Computed properties of Zr6C3N (C2)

This crystal was modelled from Zr3N2 (Immm) by replacing 75% of the N by C in an ordered pattern.

Method
r2SCAN: meta-GGA DFT, gave the structure
HSE06: hybrid DFT, relaxed for itself
PBEsol: plane-wave DFT, relaxed for itself

Computing times, on virtual CPUs of a shared AMD EPYC server
Method | k-points | One run
r2SCAN | 6×6×6 | 2.6 min on 1 CPU
PBEsol | 6×6×6 | 86 s on 1 CPU
r2SCAN (second run) | 6×6×6 | 82 s on 1 CPU
HSE06 | 6×6×6 | 3.6 min on 4 CPUs
One run is the wall time to compute the 10-atom cell from scratch, at fixed geometry with those k-points, plus any analysis of its bands, orbitals and charges, which differs between methods.

The formation energy's elemental references include diamond-cubic C. HSE06 tends to make a metal's bands too wide and its moments too large, so a GGA is often nearer to measurement. The density of states is a broadened average over interpolated bands, and can be 20% or more from the value at the Fermi level itself.

Structure
{"space_group": "C2 (No. 5)", "abc_angstrom": [5.722, 10.004, 5.72], "angles": [90, 108.89, 90], "sites": [["N", "2b", 0, 0.9177, 0.5], ["C", "2a", 0, 0.416, 0], ["C", "2b", 0, 0.5841, 0.5], ["C", "2a", 0, 0.0839, 0], ["Zr", "4c", 0.2505, 0.2501, 0.2494], ["Zr", "4c", 0.2488, 0.0688, 0.7489], ["Zr", "4c", 0.2507, 0.4302, 0.7491]]}

Properties
Property | Method and value
Formation energy (eV/atom) | r2SCAN gives −1.079, HSE06 gives −1.052, PBEsol gives −1.004
Volume per atom (Å³) | r2SCAN gives 15.49, HSE06 gives 15.29, PBEsol gives 15.07
Bulk modulus (GPa) | r2SCAN gives 170, PBEsol gives 174
Density of states within 0.4 eV of E_F (states/eV per atom) | r2SCAN gives 0.43, HSE06 gives 0.35, PBEsol gives 0.47
Shear modulus (GPa) | r2SCAN gives 114, PBEsol gives 115
Debye temperature from elasticity (K) | r2SCAN gives 559, PBEsol gives 559

It has no band gap in r2SCAN, and the states at the Fermi level are mainly Zr d. It has none in HSE06 either.

Stability
At 0 K, PBEsol finds no imaginary vibration at the zone centre. Its r2SCAN energy of mixing from Zr3N2 and Zr3C2 in the Immm structure is −17 meV/atom.